Relaxed structures: Sr2GeO4

In Sr2GeO4, every Ge atom was replaced by Si or Pb. Each began in the structure of Sr2GeO4, and the atoms and the lattice relaxed within its symmetry.

Sr2GeO4 (I4/mmm), relaxed in vdW-DF3-opt2 (Quantum ESPRESSO):
{"group": "I4/mmm", "cell": {"a": 3.833, "c": 12.315}, "sites": [["Ge", "2a", 0, 0, 0], ["O", "4c", 0, 0.5, 0], ["O", "4e", 0, 0, 0.1545], ["Sr", "4e", 0, 0, 0.3556]]}

Sr2SiO4 (I4/mmm), relaxed in PBEsol (Quantum ESPRESSO):
{"group": "I4/mmm", "cell": {"a": 3.688, "c": 12.161}, "sites": [["O", "4c", 0, 0.5, 0], ["O", "4e", 0, 0, 0.1478], ["Si", "2a", 0, 0, 0], ["Sr", "4e", 0, 0, 0.3552]]}

Sr2SiO4 (I4/mmm), relaxed in vdW-DF3-opt2 (Quantum ESPRESSO):
{"group": "I4/mmm", "cell": {"a": 3.707, "c": 12.227}, "sites": [["O", "4c", 0, 0.5, 0], ["O", "4e", 0, 0, 0.1482], ["Si", "2a", 0, 0, 0], ["Sr", "4e", 0, 0, 0.3549]]}

Sr2PbO4 (I4/mmm), unstable to distortion according to a learned potential, relaxed in vdW-DF3-opt2 (Quantum ESPRESSO):
{"group": "I4/mmm", "cell": {"a": 4.238, "c": 12.614}, "sites": [["O", "4c", 0, 0.5, 0], ["O", "4e", 0, 0, 0.1702], ["Pb", "2a", 0, 0, 0], ["Sr", "4e", 0, 0, 0.3561]]}

Sr2PbO4 (I4/mmm), held on the lattice of Sr2GeO4, relaxed in HSE06 (VASP):
{"group": "I4/mmm", "cell": {"a": 3.836, "c": 12.343}, "sites": [["O", "4c", 0, 0.5, 0], ["O", "4e", 0, 0, 0.1713], ["Pb", "2a", 0, 0, 0], ["Sr", "4e", 0, 0, 0.3522]]}

Sr2PbO4 (I4/mmm), held on the lattice of Sr2GeO4, relaxed in PBEsol (Quantum ESPRESSO):
{"group": "I4/mmm", "cell": {"a": 3.83, "c": 12.251}, "sites": [["O", "4c", 0, 0.5, 0], ["O", "4e", 0, 0, 0.1731], ["Pb", "2a", 0, 0, 0], ["Sr", "4e", 0, 0, 0.3528]]}

Sr2PbO4 (I4/mmm), held on the lattice of Sr2GeO4, relaxed in r2SCAN (VASP):
{"group": "I4/mmm", "cell": {"a": 3.84, "c": 12.377}, "sites": [["O", "4c", 0, 0.5, 0], ["O", "4e", 0, 0, 0.1718], ["Pb", "2a", 0, 0, 0], ["Sr", "4e", 0, 0, 0.3524]]}

Sr2PbO4 (I4/mmm), held on the lattice of Sr2GeO4, relaxed in vdW-DF3-opt2 (Quantum ESPRESSO):
{"group": "I4/mmm", "cell": {"a": 3.833, "c": 12.315}, "sites": [["O", "4c", 0, 0.5, 0], ["O", "4e", 0, 0, 0.1722], ["Pb", "2a", 0, 0, 0], ["Sr", "4e", 0, 0, 0.3527]]}
